TaIrRh (P63/mmc)

The starting structure is a calculated one from the Alexandria database (agm003611488).

How was it computed?
Structure relaxed by r2SCAN in our DFT code. Also run on that structure: the hybrid HSE06 (our DFT code). Relaxed separately: PBEsol (our DFT code) and the machine-learned potential PET-OMAD-S.

Computing times, on virtual CPUs of a shared AMD EPYC server
Method | k-points | One run
r2SCAN (our DFT code) | 10×10×7 | 45 s on 1 CPU
r2SCAN (VASP) | 10×10×7 | not given
PBEsol (our DFT code) | 10×10×7 | 30 s on 1 CPU
rMS-RPBEl (VASP) | 10×10×7 | not given
r2SCAN (our DFT code, second run) | 10×10×7 | 25 s on 1 CPU
HSE06 (our DFT code) | 10×10×7 | 75 s on 8 CPUs
PET-OMAD-S | n/a | under 1 s on 1 CPU
PBEsol+DMFT (w2dynamics) | 10×10×6 | not given
One run is the wall time to compute the 6-atom cell from scratch, at fixed geometry with those k-points, plus any analysis of its bands, orbitals and charges, which differs between methods. DMFT's k-points and times are for primitive cells, which can have fewer atoms, and one run covers its bands and all the iterations of its loop.

HSE06 tends to make a metal's bands too wide and its moments too large, so a GGA is often nearer to measurement. The density of states is a broadened average over interpolated bands, and can be 20% or more from the value at the Fermi level itself.

Where are the atoms?
data_TaIrRh
_symmetry_space_group_name_H-M 'P63/mmc'
_symmetry_Int_Tables_number 194
_cell_length_a 4.39
_cell_length_b 4.39
_cell_length_c 5.458
_cell_angle_alpha 90
_cell_angle_beta 90
_cell_angle_gamma 120
loop_
_atom_site_label
_atom_site_fract_x
_atom_site_fract_y
_atom_site_fract_z
Rh1 0.6667 0.3333 0.25
Ta1 0.3333 0.6667 0.25
Ir1 0 0 0

What does the calculation predict?
Formation energy (eV/atom): r2SCAN gives −0.591, PBEsol gives −0.536, PET-OMAD-S gives −0.577
Volume per atom (Å³): r2SCAN gives 15.18, PBEsol gives 14.99, PET-OMAD-S gives 14.93
Bulk modulus (GPa): PBEsol gives 301, PET-OMAD-S gives 295
Density of states at E_F (states/eV per atom): r2SCAN gives 0.66, HSE06 gives 0.53, PBEsol gives 0.69
Shear modulus (GPa): PBEsol gives 114, PET-OMAD-S gives 116
Debye temperature from elasticity (K): PBEsol gives 345, PET-OMAD-S gives 348
Highest phonon at Γ (cm⁻¹): PBEsol gives 221, PET-OMAD-S gives 226

It has no band gap in r2SCAN, and the states at the Fermi level are mainly Ir d and Rh d. It has none in HSE06 either. Dynamical mean-field theory (PBEsol+DMFT in w2dynamics; U = 4.5 eV and J = 0.67 eV on Rh d) describes the paramagnet at 600 K. Such results depend on U and J. The paramagnet is a Fermi liquid. It has a mass enhancement of 1.0 and no large unscreened d moment.

What is known of its stability?
At 0 K, PBEsol finds no imaginary vibration at the zone centre.